Relaxed structures: BiSbSe2Te

In a sheet of BiSbSe2Te, every Sb atom was replaced by Sc, As or In. Each began in the structure of BiSbSe2Te, and the atoms and the in-plane lattice relaxed within its symmetry.

A sheet of BiSbSe2Te, relaxed in PBEsol (VASP):
5
Lattice="4.1362 0 0 -2.0681 3.582 0 0 0 20.1921" pbc="T T F"
Se 2.068 1.194 6.5
Sb 0 2.388 7.966
Te 0 0 9.985
Bi 2.068 1.194 12.134
Se 0 2.388 13.69

A sheet of BiScSe2Te, relaxed in PBEsol (VASP):
5
Lattice="4.0723 0 0 -2.0362 3.5267 0 0 0 20.2371" pbc="T T F"
Se 2.036 1.176 6.814
Sc 0 2.351 7.986
Te 0 0 9.885
Bi 2.036 1.176 12.075
Se 0 2.351 13.632

A sheet of BiAsSe2Te, unstable to distortion according to a learned potential, relaxed in PBEsol (VASP):
5
Lattice="4.0047 0 0 -2.0023 3.4682 0 0 0 20.0382" pbc="T T F"
Se 2.002 1.156 6.613
As 0 2.312 7.927
Te 0 0 9.753
Bi 2.002 1.156 11.986
Se 0 2.312 13.622

A sheet of BiInSe2Te, relaxed in PBEsol (VASP):
5
Lattice="4.1167 0 0 -2.0583 3.5652 0 0 0 20.3033" pbc="T T F"
Se 2.058 1.188 6.738
In 0 2.377 8.009
Te 0 0 9.985
Bi 2.058 1.188 12.136
Se 0 2.377 13.688

A sheet of BiAsSe2Te, held on the lattice of BiSbSe2Te, relaxed in PBEsol (VASP):
5
Lattice="4.136 0 0 -2.068 3.5819 0 0 0 20.1921" pbc="T T F"
Se 2.068 1.194 6.798
As 0 2.388 8.052
Te 0 0 9.833
Bi 2.068 1.194 12.011
Se 0 2.388 13.581
